Relaxed structures: Hf3TiO8

One point defect at a time was put into Hf3TiO8: O interstitial; Ti interstitial; Hf interstitial. The perfect cell has 24 atoms. Its lattice was held, and the atoms relaxed.

Hf3TiO8 (P-43m), relaxed in HSE06 (VASP):
{"group": "P-43m", "cell": {"a": 5.02}, "sites": [["Hf", "3c", 0, 0.5, 0.5], ["O", "4e", 0.213, 0.213, 0.213], ["O", "4e", 0.2924, 0.2924, 0.7076], ["Ti", "1a", 0, 0, 0]]}

A neutral O interstitial in Hf3TiO8 (P-43m), 24-atom cell, relaxed in HSE06 (VASP):
25
Lattice="-5.0201 5.0201 0 -5.0201 -5.0201 0 5.0201 0 5.0201" pbc="T T T"
Hf -2.573 2.559 0.021
Hf -2.542 -2.492 0.073
Ti -4.848 -0.185 0.136
Ti 0.028 -0.041 0.068
O -3.981 -3.899 1.101
O -1.134 -1.053 1.101
O -6.1 -1.03 1.194
O -4.004 1.066 1.194
O -3.653 -1.38 1.391
O -1.517 1.503 1.352
O -3.631 3.617 1.439
O -6.632 1.598 1.683
Hf -5.025 -2.493 2.48
Hf -2.54 -0.008 2.48
Hf -0.001 -2.552 2.583
Hf 2.539 -0.013 2.583
O -0.734 0.72 3.323
O -3.437 1.456 3.578
O -1.469 3.424 3.578
O -1.467 -1.513 3.65
O 1.5 1.453 3.65
O -0.959 -4.075 3.906
O 1.144 -1.157 3.947
O -3.971 -1.062 3.891
O -1.099 1.085 4.641

A neutral O interstitial in Hf3TiO8 (P-43m), 24-atom cell, relaxed in PBEsol (VASP):
25
Lattice="-5.0141 5.0141 0 -5.0141 -5.0141 0 5.0141 0 5.0141" pbc="T T T"
Hf -2.56 2.547 0.025
Hf -2.549 -2.478 0.069
Ti -4.846 -0.182 0.123
Ti 0.026 -0.039 0.067
O -3.968 -3.895 1.108
O -1.133 -1.06 1.108
O -6.103 -1.039 1.189
O -3.989 1.076 1.189
O -3.655 -1.373 1.385
O -1.505 1.491 1.363
O -3.627 3.614 1.429
O -6.621 1.594 1.672
Hf -5.013 -2.491 2.484
Hf -2.537 -0.015 2.484
Hf 0.005 -2.544 2.572
Hf 2.531 -0.018 2.572
O -0.719 0.706 3.324
O -1.465 -1.512 3.641
O -3.443 1.45 3.578
O 1.498 1.452 3.641
O -1.464 3.429 3.578
O -0.973 -4.054 3.904
O 1.145 -1.159 3.922
O -3.963 -1.065 3.879
O -1.111 1.098 4.669

A neutral O interstitial in Hf3TiO8 (P-43m), 24-atom cell, relaxed in r2SCAN (VASP):
25
Lattice="-5.0292 5.0292 0 -5.0292 -5.0292 0 5.0292 0 5.0292" pbc="T T T"
Hf -2.577 2.563 0.024
Hf -2.551 -2.491 0.07
Ti -4.86 -0.183 0.129
Ti 0.025 -0.039 0.071
O -3.984 -3.905 1.11
O -1.138 -1.059 1.11
O -6.116 -1.032 1.201
O -4.011 1.073 1.201
O -1.516 1.503 1.348
O -3.658 -1.385 1.396
O -3.637 3.623 1.441
O -6.644 1.601 1.679
Hf -5.033 -2.497 2.49
Hf -2.546 -0.01 2.49
Hf 0 -2.556 2.585
Hf 2.542 -0.014 2.585
O -0.727 0.713 3.315
O -3.445 1.458 3.586
O -1.472 3.431 3.586
O -1.469 -1.519 3.66
O 1.505 1.455 3.66
O -0.963 -4.08 3.903
O 1.148 -1.162 3.946
O -3.977 -1.066 3.894
O -1.109 1.095 4.663

A neutral Ti interstitial in Hf3TiO8 (P-43m), 24-atom cell, relaxed in HSE06 (VASP):
{"group": "I-4m2", "cell": {"a": 7.099, "c": 10.04}, "sites": [["Hf", "2c", 0, 0.5, 0.25], ["Hf", "2d", 0, 0.5, 0.75], ["Hf", "8g", 0.2393, 0.2393, 0.5], ["O", "8i", 0, 0.2204, 0.1442], ["O", "8i", 0, 0.2261, 0.6439], ["O", "8i", 0, 0.2799, 0.8984], ["O", "8i", 0, 0.2811, 0.3908], ["Ti", "2a", 0, 0, 0], ["Ti", "4e", 0, 0, 0.2553]]}

A neutral Ti interstitial in Hf3TiO8 (P-43m), 24-atom cell, relaxed in PBEsol (VASP):
{"group": "I-4m2", "cell": {"a": 7.091, "c": 10.028}, "sites": [["Hf", "2c", 0, 0.5, 0.25], ["Hf", "2d", 0, 0.5, 0.75], ["Hf", "8g", 0.2385, 0.2385, 0.5], ["O", "8i", 0, 0.2203, 0.1421], ["O", "8i", 0, 0.2283, 0.6431], ["O", "8i", 0, 0.278, 0.898], ["O", "8i", 0, 0.2792, 0.3886], ["Ti", "2a", 0, 0, 0], ["Ti", "4e", 0, 0, 0.2563]]}

A neutral Ti interstitial in Hf3TiO8 (P-43m), 24-atom cell, relaxed in r2SCAN (VASP):
{"group": "I-4m2", "cell": {"a": 7.112, "c": 10.058}, "sites": [["Hf", "2c", 0, 0.5, 0.25], ["Hf", "2d", 0, 0.5, 0.75], ["Hf", "8g", 0.2389, 0.2389, 0.5], ["O", "8i", 0, 0.2207, 0.1439], ["O", "8i", 0, 0.2274, 0.6437], ["O", "8i", 0, 0.2802, 0.8988], ["O", "8i", 0, 0.2806, 0.3904], ["Ti", "2a", 0, 0, 0], ["Ti", "4e", 0, 0, 0.2565]]}

A neutral Hf interstitial in Hf3TiO8 (P-43m), 24-atom cell, relaxed in HSE06 (VASP):
{"group": "I-4m2", "cell": {"a": 7.099, "c": 10.04}, "sites": [["Hf", "2a", 0, 0, 0], ["Hf", "2c", 0, 0.5, 0.25], ["Hf", "2d", 0, 0.5, 0.75], ["Hf", "8g", 0.2354, 0.2354, 0.5], ["O", "8i", 0, 0.224, 0.1473], ["O", "8i", 0, 0.2292, 0.6441], ["O", "8i", 0, 0.277, 0.39], ["O", "8i", 0, 0.2818, 0.8998], ["Ti", "4e", 0, 0, 0.2605]]}

A neutral Hf interstitial in Hf3TiO8 (P-43m), 24-atom cell, relaxed in PBEsol (VASP):
{"group": "I-4m2", "cell": {"a": 7.091, "c": 10.028}, "sites": [["Hf", "2a", 0, 0, 0], ["Hf", "2c", 0, 0.5, 0.25], ["Hf", "2d", 0, 0.5, 0.75], ["Hf", "8g", 0.2344, 0.2344, 0.5], ["O", "8i", 0, 0.2244, 0.1459], ["O", "8i", 0, 0.2311, 0.6435], ["O", "8i", 0, 0.2754, 0.3882], ["O", "8i", 0, 0.2807, 0.8994], ["Ti", "4e", 0, 0, 0.2617]]}

A neutral Hf interstitial in Hf3TiO8 (P-43m), 24-atom cell, relaxed in r2SCAN (VASP):
{"group": "I-4m2", "cell": {"a": 7.112, "c": 10.058}, "sites": [["Hf", "2a", 0, 0, 0], ["Hf", "2c", 0, 0.5, 0.25], ["Hf", "2d", 0, 0.5, 0.75], ["Hf", "8g", 0.2349, 0.2349, 0.5], ["O", "8i", 0, 0.2243, 0.147], ["O", "8i", 0, 0.2304, 0.644], ["O", "8i", 0, 0.2768, 0.3899], ["O", "8i", 0, 0.282, 0.9001], ["Ti", "4e", 0, 0, 0.2614]]}
